Relaxed structures: SnSi3O8

Biaxial strain was applied to SnSi3O8 in the (010) plane. Positive strain is tensile. Indices refer to the conventional cell of the ordered crystal (C2/m). On the tetragonal axes of the simpler crystal in which Si and Sn aren't told apart, (010) is of the type {001}. The atoms and the rest of the lattice relaxed, so that the only stress is the imposed one.

SnSi3O8 (C2/m), -2% biaxial strain in the (010) plane, relaxed in PBEsol (VASP):
{"group": "C2/m", "cell": {"a": 8.405, "b": 5.753, "c": 4.272, "beta": 91.63}, "sites": [["O", "4i", 0.1525, 0, 0.6491], ["O", "4i", 0.1574, 0.5, 0.7133], ["O", "8j", 0.1031, 0.2783, 0.2054], ["Si", "2b", 0, 0.5, 0], ["Si", "4f", 0.25, 0.25, 0.5], ["Sn", "2a", 0, 0, 0]]}

SnSi3O8 (C2/m), -1% biaxial strain in the (010) plane, relaxed in PBEsol (VASP):
{"group": "C2/m", "cell": {"a": 8.49, "b": 5.716, "c": 4.315, "beta": 91.63}, "sites": [["O", "4i", 0.1529, 0, 0.6499], ["O", "4i", 0.1576, 0.5, 0.7112], ["O", "8j", 0.1031, 0.2782, 0.2047], ["Si", "2b", 0, 0.5, 0], ["Si", "4f", 0.25, 0.25, 0.5], ["Sn", "2a", 0, 0, 0]]}

SnSi3O8 (C2/m), +1% biaxial strain in the (010) plane, relaxed in PBEsol (VASP):
{"group": "C2/m", "cell": {"a": 8.662, "b": 5.649, "c": 4.402, "beta": 91.63}, "sites": [["O", "4i", 0.1537, 0, 0.6512], ["O", "4i", 0.1585, 0.5, 0.7068], ["O", "8j", 0.1027, 0.2783, 0.2031], ["Si", "2b", 0, 0.5, 0], ["Si", "4f", 0.25, 0.25, 0.5], ["Sn", "2a", 0, 0, 0]]}

SnSi3O8 (C2/m), +2% biaxial strain in the (010) plane, relaxed in PBEsol (VASP):
{"group": "C2/m", "cell": {"a": 8.748, "b": 5.62, "c": 4.446, "beta": 91.63}, "sites": [["O", "4i", 0.1542, 0, 0.6518], ["O", "4i", 0.1594, 0.5, 0.7043], ["O", "8j", 0.1022, 0.2785, 0.2021], ["Si", "2b", 0, 0.5, 0], ["Si", "4f", 0.25, 0.25, 0.5], ["Sn", "2a", 0, 0, 0]]}

SnSi3O8 (C2/m), +2% biaxial strain in the (010) plane, other dimensions held, relaxed in PBEsol (VASP):
{"group": "C2/m", "cell": {"a": 8.748, "b": 5.681, "c": 4.446, "beta": 91.63}, "sites": [["O", "4i", 0.1545, 0, 0.6515], ["O", "4i", 0.1592, 0.5, 0.7051], ["O", "8j", 0.102, 0.2782, 0.2022], ["Si", "2b", 0, 0.5, 0], ["Si", "4f", 0.25, 0.25, 0.5], ["Sn", "2a", 0, 0, 0]]}
